Relaxed structures: TaMo

Films of TaMo with (110) faces were cut to different thicknesses. Each has the bulk's composition, and bare surfaces. The in-plane lattice was held at the bulk's, and all atoms relaxed.

TaMo (P4mm), relaxed in r2SCAN:
{"group": "P4mm", "cell": {"a": 3.203, "c": 9.759}, "sites": [["Mo", "1a", 0, 0, 0.674], ["Mo", "1b", 0.5, 0.5, 0.1639], ["Mo", "1b", 0.5, 0.5, 0.8283], ["Ta", "1a", 0, 0, 0.0002], ["Ta", "1a", 0, 0, 0.326], ["Ta", "1b", 0.5, 0.5, 0.5065]]}

TaMo (P4mm), relaxed in PBEsol:
{"group": "P4mm", "cell": {"a": 3.185, "c": 9.67}, "sites": [["Mo", "1a", 0, 0, 0.6733], ["Mo", "1b", 0.5, 0.5, 0.1641], ["Mo", "1b", 0.5, 0.5, 0.829], ["Ta", "1a", 0, 0, 0.327], ["Ta", "1a", 0, 0, 0.9997], ["Ta", "1b", 0.5, 0.5, 0.506]]}

The (110) surface of TaMo (P4mm), 4.5 Å film, relaxed in r2SCAN:
12
Lattice="9.7586 0 0 0 4.5294 0 0 0 15.252" pbc="T T F"
Mo 1.673 0 6.621
Ta 4.788 0 6.593
Mo 8.148 0 6.568
Ta 0.007 2.265 6.592
Mo 3.176 2.265 6.615
Ta 6.614 2.265 6.574
Mo 3.176 0 8.637
Mo 1.673 2.265 8.631
Ta 0.007 0 8.66
Ta 6.614 0 8.678
Ta 4.788 2.265 8.659
Mo 8.148 2.265 8.684

The (110) surface of TaMo (P4mm), 4.5 Å film, relaxed in PBEsol:
12
Lattice="9.6702 0 0 0 4.5037 0 0 0 15.252" pbc="T T F"
Mo 1.655 0 6.625
Ta 4.76 0 6.577
Mo 8.072 0 6.59
Ta 0.009 2.252 6.585
Mo 3.154 2.252 6.63
Ta 6.535 2.252 6.566
Mo 3.154 0 8.622
Mo 1.655 2.252 8.627
Ta 0.009 0 8.667
Ta 6.535 0 8.686
Ta 4.76 2.252 8.675
Mo 8.072 2.252 8.662

The (110) surface of TaMo (P4mm), 6.8 Å film, relaxed in r2SCAN:
18
Lattice="9.7586 0 0 0 4.5294 0 0 0 17.504" pbc="T T F"
Ta 4.805 0 6.499
Mo 8.145 0 6.506
Ta 6.581 2.265 6.514
Mo 1.677 0 6.58
Ta 0.005 2.265 6.551
Mo 3.194 2.265 6.58
Ta 0.003 0 8.752
Mo 3.212 0 8.752
Ta 6.557 0 8.752
Mo 1.659 2.265 8.752
Ta 4.828 2.265 8.752
Mo 8.145 2.265 8.752
Mo 1.677 0 10.924
Mo 3.194 2.265 10.924
Ta 4.805 0 11.005
Mo 8.145 0 10.998
Ta 0.005 2.265 10.953
Ta 6.581 2.265 10.99

The (110) surface of TaMo (P4mm), 6.8 Å film, relaxed in PBEsol:
18
Lattice="9.6702 0 0 0 4.5037 0 0 0 17.504" pbc="T T F"
Ta 4.766 0 6.507
Mo 8.072 0 6.534
Ta 6.515 2.252 6.522
Mo 1.662 0 6.598
Ta 0.009 2.252 6.551
Mo 3.161 2.252 6.601
Ta 0.003 0 8.752
Mo 3.19 0 8.752
Ta 6.491 0 8.752
Mo 1.64 2.252 8.752
Ta 4.79 2.252 8.752
Mo 8.071 2.252 8.752
Mo 1.662 0 10.906
Mo 3.161 2.252 10.903
Ta 4.766 0 10.997
Mo 8.072 0 10.969
Ta 0.009 2.252 10.953
Ta 6.515 2.252 10.982

The (110) surface of TaMo (P4mm), 9.0 Å film, relaxed in r2SCAN:
24
Lattice="9.7586 0 0 0 4.5294 0 0 0 19.756" pbc="T T F"
Ta 4.789 0 6.536
Mo 8.16 0 6.501
Ta 6.592 2.265 6.532
Mo 1.678 0 6.589
Ta 0.001 2.265 6.565
Mo 3.173 2.265 6.58
Ta 0 0 8.735
Mo 3.199 0 8.742
Ta 6.568 0 8.727
Mo 1.665 2.265 8.741
Ta 4.834 2.265 8.73
Mo 8.154 2.265 8.735
Mo 1.665 0 11.015
Ta 4.834 0 11.026
Mo 8.154 0 11.021
Ta 0 2.265 11.021
Mo 3.199 2.265 11.014
Ta 6.568 2.265 11.029
Ta 0.001 0 13.191
Mo 3.173 0 13.176
Ta 6.592 0 13.224
Mo 1.678 2.265 13.167
Ta 4.789 2.265 13.22
Mo 8.16 2.265 13.255

The (110) surface of TaMo (P4mm), 9.0 Å film, relaxed in PBEsol:
24
Lattice="9.6702 0 0 0 4.5037 0 0 0 19.756" pbc="T T F"
Ta 4.753 0 6.54
Mo 8.087 0 6.533
Ta 6.524 2.252 6.54
Mo 1.66 0 6.61
Ta 0.006 2.252 6.572
Mo 3.147 2.252 6.607
Ta 0.002 0 8.744
Mo 3.176 0 8.749
Ta 6.5 0 8.733
Ta 4.792 2.252 8.738
Mo 8.077 2.252 8.74
Mo 1.646 2.252 8.751
Mo 1.646 0 11.005
Ta 4.792 0 11.018
Mo 8.077 0 11.016
Ta 0.002 2.252 11.012
Mo 3.176 2.252 11.007
Ta 6.5 2.252 11.023
Mo 3.147 0 13.149
Mo 1.66 2.252 13.146
Ta 0.006 0 13.184
Ta 6.524 0 13.216
Ta 4.753 2.252 13.216
Mo 8.087 2.252 13.223
